Relaxed structures: Hf2TiC3

In Hf2TiC3, every Hf atom was replaced by Zr or Ta. Each began in the structure of Hf2TiC3, and the atoms and the lattice relaxed within its symmetry.

Hf2TiC3 (P-3m1), relaxed in PBE (VASP):
{"group": "P-3m1", "cell": {"a": 3.223, "c": 7.858}, "sites": [["C", "1b", 0, 0, 0.5], ["C", "2d", "1/3", "2/3", 0.8439], ["Hf", "2d", "1/3", "2/3", 0.3275], ["Ti", "1a", 0, 0, 0]]}

Hf2TiC3 (P-3m1), relaxed in r2SCAN (GPAW):
{"group": "P-3m1", "cell": {"a": 3.223, "c": 7.86}, "sites": [["C", "1b", 0, 0, 0.5], ["C", "2d", "1/3", "2/3", 0.8438], ["Hf", "2d", "1/3", "2/3", 0.3276], ["Ti", "1a", 0, 0, 0]]}

Ta2TiC3 (P-3m1), relaxed in PBE (VASP):
{"group": "P-3m1", "cell": {"a": 3.141, "c": 7.661}, "sites": [["C", "1b", 0, 0, 0.5], ["C", "2d", "1/3", "2/3", 0.837], ["Ta", "2d", "1/3", "2/3", 0.3289], ["Ti", "1a", 0, 0, 0]]}

Ta2TiC3 (P-3m1), held on the lattice of Hf2TiC3, relaxed in PBE (VASP):
{"group": "P-3m1", "cell": {"a": 3.223, "c": 7.858}, "sites": [["C", "1b", 0, 0, 0.5], ["C", "2d", "1/3", "2/3", 0.834], ["Ta", "2d", "1/3", "2/3", 0.3293], ["Ti", "1a", 0, 0, 0]]}
